Relaxed structures from a DFT study of Mg on Sn's site in SnO2 (P42/mnm)

They can include metastable forms, forms that only their symmetry keeps from distorting, and reference structures, such as a clean host or a free molecule. Many lattices were held, and may come from another functional.

A supercell with the defect (1 Mg, 48 O and 23 Sn atoms, charge -2), relaxed in r2SCAN:
72
Lattice="9.5296 0 0 0 9.5296 0 0 0 9.6208" pbc="T T T"
Mg 0 0 0
Sn 4.765 0 0
O 1.465 1.465 0
O 6.193 1.476 0
O 3.321 3.321 0
O 8.054 3.337 0
Sn 0 4.765 0
Sn 4.765 4.765 0
O 1.476 6.193 0
O 6.209 6.209 0
O 3.337 8.054 0
O 8.064 8.064 0
O 3.843 0.92 1.609
O 8.595 0.935 1.627
Sn 7.181 2.349 1.604
Sn 2.352 2.352 1.578
O 0.92 3.843 1.609
O 5.702 3.828 1.607
O 3.828 5.701 1.607
O 8.61 5.687 1.609
Sn 2.349 7.181 1.604
Sn 7.177 7.177 1.578
O 0.935 8.594 1.627
O 5.687 8.61 1.609
Sn 0 0 3.159
Sn 4.765 0 3.207
O 1.467 1.467 3.221
O 6.196 1.474 3.22
O 3.305 3.304 3.192
O 8.056 3.334 3.22
Sn 0 4.765 3.207
Sn 4.765 4.765 3.196
O 1.474 6.196 3.22
O 6.225 6.225 3.192
O 3.334 8.056 3.22
O 8.062 8.062 3.22
O 3.837 0.922 4.81
O 8.61 0.92 4.81
Sn 2.389 2.389 4.81
Sn 7.157 2.373 4.81
O 0.922 3.837 4.81
O 5.688 3.842 4.81
O 3.842 5.688 4.81
O 8.608 5.693 4.81
Sn 7.141 7.141 4.81
Sn 2.373 7.157 4.81
O 0.92 8.61 4.81
O 5.693 8.608 4.81
Sn 4.765 0 6.413
O 1.467 1.467 6.4
O 6.196 1.474 6.401
O 3.304 3.305 6.428
O 8.056 3.334 6.401
Sn 0 4.765 6.413
Sn 4.765 4.765 6.424
O 1.474 6.196 6.401
O 6.225 6.225 6.428
O 3.334 8.056 6.401
O 8.062 8.062 6.4
Sn 0 0 6.461
O 3.843 0.92 8.011
O 8.594 0.935 7.993
Sn 7.181 2.349 8.017
Sn 2.352 2.352 8.043
O 0.92 3.843 8.011
O 5.701 3.828 8.013
O 3.828 5.701 8.013
O 8.61 5.687 8.011
Sn 2.349 7.181 8.017
Sn 7.177 7.177 8.043
O 0.935 8.595 7.993
O 5.687 8.61 8.011

A supercell with the defect (1 Mg, 128 O and 63 Sn atoms, charge -2), relaxed in r2SCAN:
192
Lattice="-9.5296 -9.5296 0 9.5296 -9.5296 0 0 -9.5296 12.8278" pbc="T T T"
O -1.487 -15.71 0
Sn -0.004 -14.301 0
O -3.304 -12.833 0
O 1.449 -12.828 0
O -6.181 -11.016 0
O -1.454 -10.983 0
O 3.299 -10.979 0
Sn -4.771 -9.533 0
Sn 0 -9.53 0
Sn 4.771 -9.526 0
O -8.06 -8.06 0
O -3.299 -8.08 0
O 1.454 -8.076 0
O 6.181 -8.043 0
O -6.204 -6.203 0
O -1.449 -6.231 0
O 3.304 -6.226 0
Sn -4.765 -4.765 0
Sn 0.004 -4.758 0
Sn 4.765 -4.765 0
O -3.326 -3.326 0
O 1.487 -3.349 0
O -1.47 -1.47 0
Mg 0 0 0
O -0.94 -18.12 1.615
Sn -2.351 -16.708 1.6
Sn 2.356 -16.703 1.574
O -3.834 -15.225 1.606
O 0.928 -15.197 1.61
O -5.695 -13.364 1.606
O 3.834 -13.363 1.608
O -0.917 -13.349 1.605
Sn -7.178 -11.881 1.6
Sn -2.382 -11.911 1.606
Sn 2.382 -11.911 1.604
Sn 7.174 -11.885 1.574
O -8.59 -10.47 1.615
O 0.923 -10.452 1.61
O 5.667 -10.458 1.61
O -3.82 -10.447 1.605
O -5.667 -8.602 1.61
O -0.923 -8.606 1.61
O 3.82 -8.612 1.605
Sn -2.381 -7.148 1.604
Sn 2.382 -7.148 1.605
O -3.834 -5.696 1.608
O 0.918 -5.71 1.605
O -0.928 -3.862 1.61
Sn 0 -19.059 3.127
O -3.342 -17.581 3.218
O 1.467 -17.593 3.213
O 3.308 -15.751 3.188
O -1.478 -15.717 3.218
Sn -4.765 -14.294 3.199
Sn -0.004 -14.291 3.206
Sn 4.765 -14.294 3.199
O -8.051 -12.872 3.218
O -3.303 -12.833 3.215
O 1.451 -12.827 3.213
O 6.222 -12.838 3.188
O -6.188 -11.008 3.218
O -1.455 -10.984 3.215
O 3.297 -10.98 3.213
O 8.063 -10.996 3.213
Sn -4.762 -9.533 3.206
Sn 0 -9.529 3.221
Sn 4.762 -9.526 3.206
O -3.297 -8.079 3.213
O 1.455 -8.075 3.215
O -1.451 -6.232 3.214
O 3.304 -6.226 3.215
Sn 0.004 -4.768 3.206
O 0.924 -19.983 4.789
O -0.924 -18.135 4.789
O 3.849 -18.13 4.812
Sn -2.378 -16.681 4.801
Sn 2.386 -16.673 4.793
O -3.841 -15.218 4.815
O 0.929 -15.21 4.812
O 5.69 -15.22 4.81
O -5.688 -13.371 4.814
O -0.92 -13.358 4.817
O 3.839 -13.369 4.81
O 8.601 -13.379 4.812
Sn -7.151 -11.908 4.801
Sn -2.38 -11.91 4.82
Sn 2.38 -11.91 4.816
Sn 7.143 -11.916 4.793
O 0.923 -10.452 4.828
O 5.68 -10.458 4.812
O -3.829 -10.449 4.816
O -0.923 -8.607 4.828
O 3.829 -8.61 4.817
Sn -2.38 -7.149 4.816
Sn 2.38 -7.149 4.82
O 0.92 -5.701 4.816
O -1.46 -20.519 6.402
Sn 0 -19.059 6.379
O -3.309 -17.6 6.41
O 1.46 -17.6 6.402
O 6.221 -17.6 6.418
O -6.222 -15.752 6.422
O 3.307 -15.752 6.406
O -1.459 -15.75 6.41
O 8.071 -15.75 6.418
Sn -4.765 -14.294 6.413
Sn 0 -14.294 6.414
Sn 4.765 -14.294 6.414
O -8.071 -12.839 6.41
O -3.307 -12.837 6.422
O 1.459 -12.839 6.418
O 6.222 -12.837 6.406
O -6.221 -10.988 6.41
O -1.46 -10.989 6.426
O 3.309 -10.988 6.418
Sn -4.765 -9.53 6.414
Sn 0 -9.529 6.449
Sn 4.765 -9.53 6.414
O 1.46 -8.07 6.426
Sn 0 -4.765 6.414
O -0.92 -22.888 8.011
Sn -2.38 -21.439 8.008
Sn 2.38 -21.44 8.012
O -3.829 -19.979 8.011
O 0.923 -19.982 7.999
O -5.68 -18.13 8.016
O -0.923 -18.137 7.999
O 3.829 -18.139 8.011
Sn -7.143 -16.673 8.035
Sn -2.38 -16.679 8.012
Sn 2.38 -16.679 8.008
Sn 7.151 -16.681 8.027
O -8.601 -15.21 8.016
O -3.839 -15.22 8.018
O 0.92 -15.23 8.011
O 5.688 -15.218 8.013
O -5.69 -13.368 8.018
O -0.929 -13.379 8.016
O 3.841 -13.371 8.013
Sn -2.386 -11.916 8.035
Sn 2.378 -11.908 8.027
O -3.849 -10.458 8.016
O 0.924 -10.453 8.038
O -0.924 -8.605 8.038
Sn -0.004 -23.821 9.621
O -3.304 -22.363 9.613
O 1.451 -22.357 9.614
O -1.455 -20.514 9.613
O 3.297 -20.51 9.614
Sn -4.762 -19.063 9.621
Sn 0 -19.059 9.607
Sn 4.762 -19.055 9.621
O -8.063 -17.593 9.615
O -3.297 -17.609 9.614
O 1.455 -17.604 9.613
O 6.188 -17.581 9.61
O -6.222 -15.751 9.639
O -1.451 -15.762 9.614
O 3.303 -15.755 9.613
O 8.051 -15.717 9.61
Sn -4.765 -14.294 9.628
Sn 0.004 -14.297 9.621
Sn 4.765 -14.294 9.628
O 1.478 -12.872 9.61
O -3.308 -12.838 9.639
O -1.467 -10.996 9.615
O 3.342 -11.008 9.61
Sn 0 -9.529 9.7
O 0.928 -24.726 11.218
O -0.918 -22.879 11.223
O 3.834 -22.893 11.22
Sn -2.382 -21.441 11.222
Sn 2.381 -21.441 11.223
O -3.82 -19.977 11.223
O 0.923 -19.982 11.218
O 5.667 -19.987 11.218
O -5.667 -18.131 11.217
O -0.923 -18.136 11.218
O 3.82 -18.142 11.223
O 8.59 -18.119 11.213
Sn -2.382 -16.678 11.223
Sn 2.382 -16.678 11.222
Sn 7.178 -16.708 11.227
O -3.834 -15.226 11.22
O 0.918 -15.24 11.223
O 5.695 -15.225 11.222
O -0.928 -13.392 11.217
O 3.834 -13.364 11.222
Sn 2.351 -11.881 11.227
O 0.94 -10.469 11.213
Sn -7.174 -16.703 11.253
Sn -2.356 -11.885 11.254

A supercell with the defect (1 Mg, 48 O and 23 Sn atoms, charge -2), relaxed in HSE06:
72
Lattice="9.5124 0 0 0 9.5124 0 0 0 9.5805" pbc="T T T"
Mg 0 0 0
Sn 4.756 0 0
O 1.471 1.471 0
O 6.185 1.472 0
O 3.316 3.316 0
O 8.04 3.328 0
Sn 0 4.756 0
Sn 4.756 4.756 0
O 1.472 6.185 0
O 6.196 6.196 0
O 3.328 8.04 0
O 8.042 8.042 0
O 3.838 0.918 1.603
O 8.577 0.936 1.629
Sn 7.168 2.344 1.597
Sn 2.35 2.35 1.572
O 0.918 3.838 1.603
O 5.69 3.822 1.601
O 3.822 5.69 1.601
O 8.594 5.674 1.603
Sn 2.344 7.168 1.598
Sn 7.162 7.162 1.572
O 0.936 8.576 1.629
O 5.674 8.594 1.603
Sn 0 0 3.147
Sn 4.756 0 3.194
O 1.467 1.467 3.207
O 6.185 1.471 3.207
O 3.298 3.298 3.18
O 8.041 3.327 3.207
Sn 0 4.756 3.194
Sn 4.756 4.756 3.183
O 1.471 6.186 3.207
O 6.214 6.214 3.18
O 3.327 8.041 3.207
O 8.046 8.046 3.207
O 3.831 0.919 4.79
O 8.595 0.918 4.79
Sn 2.384 2.384 4.79
Sn 7.144 2.368 4.79
O 0.919 3.831 4.79
O 5.676 3.836 4.79
O 3.836 5.676 4.79
O 8.593 5.681 4.79
Sn 2.368 7.144 4.79
Sn 7.128 7.128 4.79
O 0.918 8.595 4.79
O 5.681 8.593 4.79
Sn 0 0 6.433
Sn 4.756 0 6.386
O 1.467 1.467 6.374
O 6.186 1.471 6.373
O 3.298 3.298 6.4
O 8.041 3.327 6.373
Sn 0 4.756 6.386
Sn 4.756 4.756 6.397
O 1.471 6.185 6.373
O 6.214 6.214 6.4
O 3.327 8.041 6.373
O 8.046 8.046 6.374
O 3.838 0.918 7.978
O 8.576 0.936 7.951
Sn 7.168 2.344 7.983
Sn 2.35 2.35 8.008
O 0.918 3.838 7.978
O 5.69 3.822 7.979
O 3.822 5.69 7.979
O 8.594 5.674 7.978
Sn 2.344 7.168 7.983
Sn 7.162 7.162 8.008
O 0.936 8.577 7.951
O 5.674 8.594 7.978

A supercell with the defect (1 Mg, 48 O and 23 Sn atoms, charge -2), relaxed in PBEsol:
72
Lattice="9.5435 0 0 0 9.5435 0 0 0 9.6478" pbc="T T T"
Mg 0 0 0
Sn 4.772 0 0
O 1.468 1.468 0
O 6.204 1.481 0
O 3.324 3.324 0
O 8.063 3.34 0
Sn 0 4.772 0
Sn 4.772 4.772 0
O 1.481 6.204 0
O 6.219 6.219 0
O 3.34 8.063 0
O 8.075 8.075 0
O 3.85 0.919 1.614
O 8.611 0.932 1.627
Sn 2.357 2.356 1.582
Sn 7.193 2.35 1.609
O 0.919 3.85 1.614
O 5.709 3.834 1.612
O 3.834 5.709 1.612
O 8.624 5.694 1.614
Sn 2.35 7.193 1.609
Sn 7.187 7.187 1.582
O 0.932 8.611 1.627
O 5.694 8.624 1.614
Sn 0 0 3.17
Sn 4.772 0 3.216
O 1.471 1.471 3.229
O 6.206 1.479 3.229
O 3.307 3.307 3.2
O 8.065 3.338 3.229
Sn 0 4.772 3.216
Sn 4.772 4.772 3.205
O 1.479 6.205 3.229
O 6.236 6.236 3.2
O 3.338 8.065 3.229
O 8.072 8.072 3.229
O 3.843 0.921 4.824
O 8.624 0.919 4.824
Sn 2.393 2.393 4.824
Sn 7.167 2.377 4.824
O 0.921 3.843 4.824
O 5.694 3.849 4.824
O 3.849 5.694 4.824
O 8.623 5.7 4.824
Sn 2.377 7.167 4.824
Sn 7.15 7.15 4.824
O 0.919 8.624 4.824
O 5.7 8.623 4.824
Sn 4.772 0 6.431
O 1.471 1.471 6.419
O 6.205 1.479 6.419
O 3.307 3.307 6.447
O 8.065 3.338 6.419
Sn 0 4.772 6.431
Sn 4.772 4.772 6.443
O 1.479 6.206 6.419
O 6.236 6.236 6.447
O 3.338 8.065 6.419
O 8.072 8.072 6.419
Sn 0 0 6.478
O 3.85 0.919 8.034
O 8.611 0.932 8.021
Sn 7.193 2.35 8.038
O 0.919 3.85 8.034
O 5.709 3.834 8.036
O 3.834 5.709 8.036
O 8.624 5.694 8.034
Sn 2.35 7.193 8.039
O 0.932 8.611 8.021
O 5.694 8.624 8.034
Sn 2.356 2.357 8.066
Sn 7.187 7.187 8.066
